Relaxed structures: Ta2PdSe6

In Ta2PdSe6, one Ta atom in 6 was replaced by Nb or Hf. All runs used one cell of 27 atoms, in which the atoms and the lattice relaxed.

Ta2PdSe6 (C2/m), relaxed in BEEF-vdW (VASP):
{"group": "C2/m", "cell": {"a": 13.502, "b": 3.415, "c": 10.924, "beta": 119.08}, "sites": [["Pd", "2a", 0, 0, 0], ["Se", "4i", 0.0137, 0, 0.2367], ["Se", "4i", 0.165, 0.5, 0.5365], ["Se", "4i", 0.2117, 0, 0.1313], ["Ta", "4i", 0.1788, 0.5, 0.291]]}

Nb substituting for Ta in Ta2PdSe6 (C2/m), 1 in 6, relaxed in r2SCAN+D3(BJ) (VASP):
27
Lattice="6.274 -5.0734 0.0831 6.274 5.0734 0.0831 -4.7455 0 9.3334" pbc="T T T"
Pd 6.279 -1.691 0.086
Se 2.126 0 1.208
Se 8.41 -1.691 1.299
Se 8.4 1.692 1.292
Se -1.038 0.001 2.23
Se 5.237 -1.691 2.316
Se 5.236 1.69 2.313
Ta 0.884 -1.691 2.744
Ta 0.886 1.692 2.745
Ta 7.16 -0.001 2.828
Se 2.094 -3.383 4.348
Se 2.094 0.001 4.348
Se 2.089 3.382 4.351
Se 5.711 -3.384 5.148
Se 5.711 0.002 5.148
Se 5.711 3.382 5.151
Ta 0.644 0.006 6.671
Nb 6.915 -1.691 6.768
Ta 6.918 1.685 6.754
Se 2.566 -1.691 7.186
Se 2.572 1.686 7.185
Se 8.846 0.005 7.268
Se -0.595 -1.691 8.206
Se -0.609 1.683 8.207
Se 5.665 0.008 8.29
Pd 1.525 1.687 9.411
Pd 7.799 0.004 9.494

Nb substituting for Ta in Ta2PdSe6 (C2/m), 1 in 6, relaxed in rev-vdW-DF2 (VASP):
27
Lattice="6.2841 -5.0657 0.0638 6.2841 5.0657 0.0638 -4.7818 0 9.3387" pbc="T T T"
Pd 6.29 -1.689 0.069
Se 2.153 0 1.199
Se 8.449 -1.689 1.273
Se 8.437 1.689 1.263
Se -1.079 0.002 2.231
Se 5.206 -1.689 2.3
Se 5.205 1.687 2.295
Ta 0.863 -1.689 2.717
Ta 0.865 1.69 2.719
Ta 7.149 -0.002 2.783
Se 2.086 -3.378 4.343
Se 2.086 0.001 4.343
Se 2.08 3.377 4.349
Se 5.702 -3.378 5.12
Se 5.702 0 5.12
Se 5.703 3.377 5.123
Ta 0.639 0.007 6.683
Ta 6.923 1.681 6.747
Nb 6.921 -1.689 6.759
Se 2.58 -1.689 7.172
Se 8.87 0.003 7.232
Se 2.586 1.686 7.168
Se -0.647 -1.689 8.202
Se -0.663 1.683 8.199
Se 5.621 0.005 8.263
Pd 1.498 -5.061 9.396
Pd 1.498 1.683 9.396

Nb substituting for Ta in Ta2PdSe6 (C2/m), 1 in 6, relaxed in BEEF-vdW (VASP):
27
Lattice="6.74 -5.1212 -0.0239 6.74 5.1212 -0.0239 -5.26 0 9.5585" pbc="T T T"
Pd 6.75 -1.707 -0.017
Se 8.917 -1.707 1.228
Se 2.159 -0.001 1.238
Se 8.899 1.708 1.214
Se 5.677 -1.707 2.242
Se 5.675 1.705 2.237
Se -1.065 0.002 2.261
Ta 7.62 -0.002 2.748
Ta 0.876 -1.707 2.771
Ta 0.88 1.709 2.772
Se 2.082 -3.415 4.41
Se 2.082 0.001 4.41
Se 2.075 3.414 4.416
Se 6.141 -3.415 5.095
Se 6.141 0.001 5.095
Se 6.14 3.414 5.101
Ta 7.342 1.699 6.738
Nb 7.338 -1.707 6.752
Ta 0.602 0.008 6.762
Se 9.289 0.004 7.247
Se 2.545 -1.707 7.275
Se 2.549 1.703 7.271
Se -0.673 -1.707 8.296
Se 6.044 0.008 8.266
Se -0.696 1.699 8.29
Pd 8.214 0.006 9.503
Pd 1.474 1.701 9.527

Hf substituting for Ta in Ta2PdSe6 (C2/m), 1 in 6, relaxed in r2SCAN+D3(BJ) (VASP):
27
Lattice="6.275 -5.1032 0.0761 6.275 5.1032 0.0761 -4.7577 0 9.3845" pbc="T T T"
Pd 6.298 -5.073 0.096
Pd 6.298 1.671 0.096
Se 2.149 -0.003 1.243
Se 8.36 -1.701 1.253
Se 8.424 1.704 1.319
Se -1.026 -0.006 2.241
Se 5.251 -1.701 2.309
Se 5.249 1.707 2.317
Ta 0.896 -1.701 2.768
Ta 7.177 0.006 2.842
Ta 0.902 1.695 2.766
Se 2.137 3.402 4.32
Se 2.076 -3.4 4.383
Se 2.076 -0.002 4.383
Se 5.68 -3.439 5.131
Se 5.68 0.037 5.131
Se 5.706 3.402 5.15
Ta 0.603 -0.005 6.699
Hf 6.904 -1.701 6.751
Ta 6.878 1.706 6.775
Se 2.569 -5.039 7.245
Se 2.527 -1.701 7.204
Se 2.569 1.637 7.245
Se -0.65 -1.701 8.217
Se -0.597 1.655 8.29
Se 5.678 0.046 8.366
Pd 1.484 -1.701 9.436

Hf substituting for Ta in Ta2PdSe6 (C2/m), 1 in 6, relaxed in rev-vdW-DF2 (VASP):
27
Lattice="6.2744 -5.1014 0.052 6.2744 5.1014 0.052 -4.7934 0 9.4029" pbc="T T T"
Pd 6.299 -5.068 0.077
Pd 6.299 1.667 0.077
Se 8.383 -1.7 1.217
Se 2.179 -0.003 1.238
Se 8.453 1.703 1.289
Se -1.065 -0.007 2.247
Se 5.213 -1.7 2.284
Se 5.21 1.707 2.299
Ta 0.875 -1.7 2.745
Ta 0.88 1.693 2.74
Ta 7.155 0.007 2.792
Se 2.122 3.401 4.318
Se 2.061 -3.399 4.382
Se 2.061 -0.002 4.382
Se 5.657 -3.437 5.103
Se 5.657 0.036 5.103
Se 5.685 3.401 5.119
Hf 6.885 -1.7 6.747
Ta 0.589 -0.009 6.716
Ta 6.863 1.71 6.768
Se 2.57 -5.038 7.238
Se 2.532 -1.7 7.188
Se 2.57 1.637 7.238
Se -0.719 -1.7 8.214
Se 5.617 0.048 8.348
Se -0.657 1.653 8.296
Pd 1.446 -1.7 9.423

Hf substituting for Ta in Ta2PdSe6 (C2/m), 1 in 6, relaxed in BEEF-vdW (VASP):
27
Lattice="6.7559 -5.1524 -0.0358 6.7559 5.1524 -0.0358 -5.2923 0 9.6116" pbc="T T T"
Pd 6.784 -5.116 -0.009
Pd 6.784 1.681 -0.009
Se 8.856 -1.717 1.154
Se 8.947 1.717 1.242
Se 2.191 0.001 1.278
Se 5.701 -1.717 2.224
Se 5.705 1.725 2.241
Se -1.051 -0.008 2.277
Ta 0.894 -1.717 2.795
Ta 7.648 0.007 2.754
Ta 0.892 1.711 2.79
Se 2.063 -3.434 4.445
Se 2.063 -0.001 4.445
Se 2.126 3.435 4.369
Se 6.122 -3.469 5.077
Se 6.122 0.034 5.077
Se 6.151 3.435 5.086
Hf 7.347 -1.717 6.736
Ta 7.312 1.724 6.75
Ta 0.556 -0.007 6.786
Se 2.495 -1.717 7.282
Se 9.303 0.07 7.3
Se 2.548 1.647 7.336
Se -0.757 -1.717 8.284
Se 6.075 0.05 8.349
Se -0.681 1.667 8.385
Pd 1.413 -1.717 9.54
